Computed properties of Sr5Zr3Si8 (C2)

This crystal was modelled from ZrSi (Cmcm) by replacing 62.5% of the Zr by Hf in an ordered pattern, then replacing Hf by Sr.

We optimised the atoms and lattice with plane-wave PBE in VASP, keeping the symmetry. We then ran SCAN (VASP) on the result. For comparison we relaxed it with the machine-learned potential SevenNet-0.

Computing times, on virtual CPUs of a shared server
Method | k-points | One run
PBE (VASP) | 5×5×5 | 2.9 min on 6 CPUs
SCAN (VASP) | 5×5×5 | 6.2 min on 12 CPUs
SevenNet-0 | n/a | under 1 s on 1 CPU
One run is the wall time to compute the 16-atom cell from scratch, at fixed geometry with those k-points, plus any analysis of its bands, orbitals and charges, which differs between methods.

The density of states is a broadened average over interpolated bands, and can be 20% or more from the value at the Fermi level itself.

The crystal is monoclinic (C2). Its primitive cell in extended XYZ format, in Å:
16
Lattice="-2.1304 -5.7969 -3.8605 -2.1304 5.7969 -3.8605 8.5175 0 0.0022" pbc="T T T"
Si -0.065 0.946 -1.028
Si 4.327 0.898 -1.008
Si 0.064 0.946 -4.762
Si 4.188 0.898 -4.78
Si -0.001 -0.614 -2.895
Si 4.258 -0.637 -2.894
Si 0.072 -0.573 -6.719
Si 4.183 -0.573 -6.79
Sr -2.171 -1.717 -4.9
Sr 2.175 -1.801 -4.836
Sr 0.039 4.08 -4.75
Sr 4.211 3.996 -4.812
Sr -0.001 -4.059 -2.895
Zr 2.128 1.334 -6.754
Zr 2.141 1.336 -2.914
Zr 6.375 1.336 -2.873

At 0 K, SevenNet-0 finds no imaginary vibration at the zone centre.

Property | Method and value
Formation energy (eV/atom) | PBE gives −0.390, SevenNet-0 gives −0.456
Volume per atom (Å³) | PBE gives 23.82, SevenNet-0 gives 23.89
Bulk modulus (GPa) | SevenNet-0 gives 55
Density of states within 0.4 eV of E_F (states/eV per atom) | PBE gives 0.67, SCAN gives 0.61

It has no band gap in PBE.